Trigonal IrAgCu2 from first principles

This crystal was modelled from RuAgCu2 (P3m1; itself made from Cu by substitution) by replacing Ru by Ir.

PBEsol: plane-wave DFT, gave the structure
PET-OMAD-S: machine-learned potential, relaxed for itself

Computing times, on virtual CPUs of a shared Intel Xeon (Granite Rapids) server
Method | k-points | One run
PBEsol | 17×17×5 | 72 s on 1 CPU
r2SCAN | 17×17×5 | 67 s on 1 CPU
PET-OMAD-S | n/a | under 1 s on 1 CPU
One run is the wall time to compute the 4-atom cell from scratch, at fixed geometry with those k-points, plus any analysis of its bands, orbitals and charges, which differs between methods.

The plasma energy is the unscreened one, from the bands' slopes on the Fermi surface, which was sampled on a fine grid of its own, and not on the k-mesh. It is not the plasmon's energy, which is shifted by transitions between bands. Among metals that have been measured, Drude fits to optical data mostly come within 10% of such values for simple and noble metals. They are up to about 40% lower for transition metals and their compounds, and lower still for strongly correlated ones. The mean over directions is a root mean square. Spin-orbit coupling can matter with Ir: in tests on metals with 5d elements, it lowered the plasma energy by 5% typically and 17% at most. The resistivity is only the part that phonons cause in a perfect, ordered crystal, by the Boltzmann equation with harmonic phonons and no thermal expansion. In tests, half of 39 compounds measured 1.2 to 2 times PBEsol's, in part from their defects. A third measured more, carbides often several times as much, and a few somewhat less. Spin-orbit coupling is left out, and can matter with Ir: in tests with Ta, W, Re, Ir and Pt, leaving it out put the resistivity 4 to 36% low. The mean over directions is the inverse of the mean conductivity, and is near a polycrystal's value.

The crystal is trigonal, P3m1 (No. 156), with a = 2.672 Å, c = 8.748 Å. Its sites are Cu 1b (1/3, 2/3, 0.640), 1c (2/3, 1/3, 0.866); Ir 1b (1/3, 2/3, 0.107); Ag 1c (2/3, 1/3, 0.386).

At 0 K, PBEsol finds no imaginary vibration in a supercell of 128 atoms. In PBEsol it is unstable against its elements.

Method | Formation energy (eV/atom) | Volume per atom (Å³) | Resistivity from phonons at 300 K (mean over directions), in μΩ cm | Drude plasma energy (mean over directions), in eV
PBEsol | 0.181 | 13.52 | 10.09 | 6.81
PET-OMAD-S | 0.173 | 13.51 | n/a | n/a

It has no band gap in PBEsol, and the states at the Fermi level are mainly Ir d.